Relaxed structures: Sc5N4P

Biaxial strain was applied to Sc5N4P in the (11-20) plane. Positive strain is tensile. Indices refer to the conventional cell of the ordered crystal (R-3m). The atoms and the rest of the lattice relaxed, so that the only stress is the imposed one.

Sc5N4P (R-3m), +1.5% biaxial strain in the (11-20) plane, relaxed in PBE:
{"group": "C2/m", "cell": {"a": 5.701, "b": 3.21, "c": 14.269, "beta": 97.65}, "sites": [["N", "4i", 0.0899, 0, 0.2816], ["N", "4i", 0.1966, 0.5, 0.0938], ["P", "2d", 0, 0.5, 0.5], ["Sc", "2a", 0, 0, 0], ["Sc", "4i", 0.1076, 0.5, 0.8182], ["Sc", "4i", 0.2167, 0, 0.6356]]}

Sc5N4P (R-3m), +3% biaxial strain in the (11-20) plane, relaxed in PBE:
{"group": "C2/m", "cell": {"a": 5.785, "b": 3.18, "c": 14.48, "beta": 97.65}, "sites": [["N", "4i", 0.0854, 0, 0.2813], ["N", "4i", 0.1951, 0.5, 0.0937], ["P", "2d", 0, 0.5, 0.5], ["Sc", "2a", 0, 0, 0], ["Sc", "4i", 0.1093, 0.5, 0.8189], ["Sc", "4i", 0.2221, 0, 0.6368]]}

Sc5N4P (R-3m), +4.5% biaxial strain in the (11-20) plane, relaxed in PBE:
{"group": "C2/m", "cell": {"a": 5.869, "b": 3.159, "c": 14.691, "beta": 97.65}, "sites": [["N", "4i", 0.0809, 0, 0.2811], ["N", "4i", 0.1937, 0.5, 0.0936], ["P", "2d", 0, 0.5, 0.5], ["Sc", "2a", 0, 0, 0], ["Sc", "4i", 0.111, 0.5, 0.8195], ["Sc", "4i", 0.2277, 0, 0.6376]]}

Sc5N4P (R-3m), +4.5% biaxial strain in the (11-20) plane, other dimensions held, relaxed in PBE:
{"group": "C2/m", "cell": {"a": 5.869, "b": 3.243, "c": 14.691, "beta": 97.65}, "sites": [["N", "4i", 0.0846, 0, 0.2814], ["N", "4i", 0.1948, 0.5, 0.0937], ["P", "2d", 0, 0.5, 0.5], ["Sc", "2a", 0, 0, 0], ["Sc", "4i", 0.1102, 0.5, 0.8197], ["Sc", "4i", 0.2244, 0, 0.6379]]}
